Orthorhombic IrPd2Al4 from first principles

The starting structure is a calculated one from the Alexandria database (agm006023991).

Method
Structure relaxed by r2SCAN in a DFT program. Relaxed separately: PBEsol and the machine-learned potential PET-OMat-S.

Computing times, on virtual CPUs of a shared AMD EPYC server
Method | k-points | One run
r2SCAN | 8×8×9 | 54 s on 1 CPU
PBEsol | 8×8×9 | 25 s on 1 CPU
r2SCAN+SOC | 8×8×9 | 54 s on 2 CPUs
HSE06 | 7×7×7 | 62 s on 4 CPUs
PET-OMat-S | n/a | under 1 s on 1 CPU
One run is the wall time to compute the 7-atom cell from scratch, at fixed geometry with those k-points, plus any analysis of its bands, orbitals and charges, which differs between methods.

The resistivity is only the part that phonons cause in a perfect, ordered crystal, by the Boltzmann equation with harmonic phonons and no thermal expansion. In tests, half of 74 compounds measured 1.1 to 2 times r2SCAN's value, or 1.2 to 2.1 times PBEsol's, in part from their defects. A quarter measured more, carbides often several times as much, and a few about a third less than was computed. Spin-orbit coupling is left out, and can matter with Ir: in tests with Ta, W, Re, Ir and Pt, leaving it out put the resistivity 4 to 36% low. The mean over directions is the inverse of the mean conductivity, and is near a polycrystal's value.

Structure
The crystal is orthorhombic (Cmmm). Its primitive cell in extended XYZ format, in Å:
7
Lattice="2.9972 -4.2179 0 2.9972 4.2179 0 0 0 4.2126" pbc="T T T"
Al 1.499 2.109 0
Al 1.499 -2.109 0
Al 1.604 0 2.106
Al 4.391 0 2.106
Pd 2.997 -2.174 2.106
Pd 2.997 2.174 2.106
Ir 0 0 0

Properties
Formation energy (eV/atom): r2SCAN gives −0.850, PBEsol gives −0.804, PET-OMat-S gives −0.791
Volume per atom (Å³): r2SCAN gives 15.22, PBEsol gives 15.11, PET-OMat-S gives 15.59
Resistivity from phonons at 300 K (mean over directions), in μΩ cm: r2SCAN gives 11.1, PBEsol gives 11.1
Bulk modulus (GPa): PBEsol gives 163, PET-OMat-S gives 144

It has no band gap in r2SCAN. It has none in HSE06 either.

Stability
At 0 K, r2SCAN finds no imaginary vibration in a supercell of 84 atoms.